Relaxed structures: Ti2N

In Ti2N, one Ti atom in 20 was replaced by W or Bi. All runs used one cell of 30 atoms, in which the atoms and the lattice relaxed.

W substituting for Ti in Ti2N (I41/amd), 1 in 20, relaxed in r2SCAN:
30
Lattice="2.0693 6.1897 -4.4019 6.2097 -2.0639 -4.4019 -2.0693 -6.1897 -4.4019" pbc="T T T"
N 4.141 -2.057 -11.001
Ti 4.151 -6.193 -8.962
Ti 4.12 -2.042 -8.947
N 2.054 -2.071 -8.811
N 6.204 2.054 -8.806
Ti 2.014 -0.002 -8.656
Ti 2.07 -4.127 -8.647
Ti 6.21 -0.001 -8.637
Ti 2.151 -6.187 -6.768
Ti 1.989 -2.066 -6.768
Ti 2.079 2.05 -6.762
Ti 6.2 2.076 -6.762
N 2.07 -4.127 -6.604
N 2.069 -0.007 -6.599
N 6.207 0.045 -6.602
Ti -0.006 -4.2 -6.45
Ti 4.146 -4.054 -6.45
Ti 4.139 -0.062 -6.449
Ti 0 0 -6.428
Ti 4.14 4.188 -6.449
Ti 2.07 -4.127 -4.568
Ti 2.059 4.129 -4.56
Ti 2.089 -0.022 -4.545
N 0.006 -4.118 -4.404
N 0 0 -4.41
N 4.156 0.007 -4.41
Ti 4.196 -2.062 -4.254
Ti 0 -2.062 -4.235
W 0 0 -2.336
N 0.003 -2.108 -2.2

W substituting for Ti in Ti2N (I41/amd), 1 in 20, relaxed in PBEsol:
30
Lattice="2.0581 6.158 -4.3631 6.1737 -2.0524 -4.3631 -2.0581 -6.158 -4.3631" pbc="T T T"
N 4.117 -2.046 -10.905
Ti 4.124 -6.16 -8.881
Ti 4.099 -2.035 -8.87
N 2.045 -2.059 -8.732
N 6.169 2.047 -8.727
Ti 2.058 -4.105 -8.573
Ti 2.011 -0.001 -8.581
Ti 6.176 0.002 -8.564
Ti 2.124 -6.155 -6.706
Ti 1.992 -2.055 -6.706
Ti 2.064 2.042 -6.701
Ti 6.168 2.064 -6.701
N 2.058 -4.105 -6.546
N 2.057 -0.006 -6.542
N 6.172 0.038 -6.543
Ti -0.004 -4.162 -6.393
Ti 4.119 -4.048 -6.393
Ti 0 0 -6.375
Ti 4.115 -0.05 -6.393
Ti 4.117 4.155 -6.393
Ti 2.058 -4.105 -4.524
Ti 2.075 -0.018 -4.506
Ti 2.049 4.108 -4.518
N 0.005 -4.099 -4.364
N 0 0 -4.373
N 4.129 0.006 -4.369
Ti -0.002 -2.054 -4.201
Ti 4.163 -2.051 -4.218
W 0 0 -2.318
N 0.002 -2.09 -2.18

Bi substituting for Ti in Ti2N (I41/amd), 1 in 20, relaxed in r2SCAN:
30
Lattice="2.0382 6.3932 -4.4682 6.1562 -2.1446 -4.4682 -2.0382 -6.3932 -4.4682" pbc="T T T"
N 4.095 -2.057 -11.192
Ti 4.132 -6.262 -9.085
Ti 4.139 -2.136 -9.127
N 6.136 2.101 -8.958
N 2.049 -2.172 -8.942
Ti 2.021 -0.038 -8.8
Ti 2.059 -4.269 -8.744
Ti 6.118 -0.062 -8.679
Ti 2.085 -6.377 -6.911
Ti 2.033 -2.161 -6.911
Ti 2.109 1.984 -6.943
Ti 6.086 2.265 -6.943
N 2.059 -4.269 -6.707
N 2.061 -0.087 -6.724
Ti 0 0 -6.659
N 6.148 0.371 -6.599
Ti 4.128 -4.292 -6.545
Ti -0.01 -4.246 -6.545
Ti 4.12 -0.038 -6.533
Ti 4.075 4.287 -6.533
Ti 2.059 -4.269 -4.683
N 0 0 -4.736
Ti 2.017 -0.009 -4.658
Ti 2.024 4.117 -4.617
N 0.021 -4.246 -4.49
N 4.107 0.028 -4.473
Ti 4.135 -2.107 -4.332
Ti 0.038 -2.083 -4.211
N 0.008 -2.516 -2.131
Bi 0 0 -1.955

Bi substituting for Ti in Ti2N (I41/amd), 1 in 20, relaxed in PBEsol:
30
Lattice="2.0304 6.3427 -4.4247 6.1281 -2.1262 -4.4247 -2.0304 -6.3427 -4.4247" pbc="T T T"
N 4.077 -2.045 -11.086
Ti 4.107 -6.207 -8.991
Ti 4.121 -2.111 -9.046
N 2.044 -2.149 -8.852
N 6.112 2.095 -8.868
Ti 2.049 -4.234 -8.668
Ti 2.008 -0.032 -8.71
Ti 6.095 -0.039 -8.613
Ti 2.09 1.975 -6.864
Ti 6.069 2.242 -6.864
Ti 2.067 -6.324 -6.836
Ti 2.03 -2.145 -6.836
N 2.051 -0.081 -6.661
N 2.049 -4.234 -6.646
Ti 0 0 -6.588
N 6.12 0.331 -6.55
Ti 4.106 -4.273 -6.48
Ti -0.009 -4.196 -6.48
Ti 4.099 -0.018 -6.468
Ti 4.06 4.234 -6.468
N 0 0 -4.66
Ti 2.049 -4.234 -4.63
Ti 2.007 -0.015 -4.621
Ti 2.021 4.081 -4.566
N 0.016 -4.221 -4.443
N 4.084 0.022 -4.428
Ti 4.12 -2.094 -4.285
Ti 0.033 -2.087 -4.188
N 0.008 -2.457 -2.126
Bi 0 0 -1.955
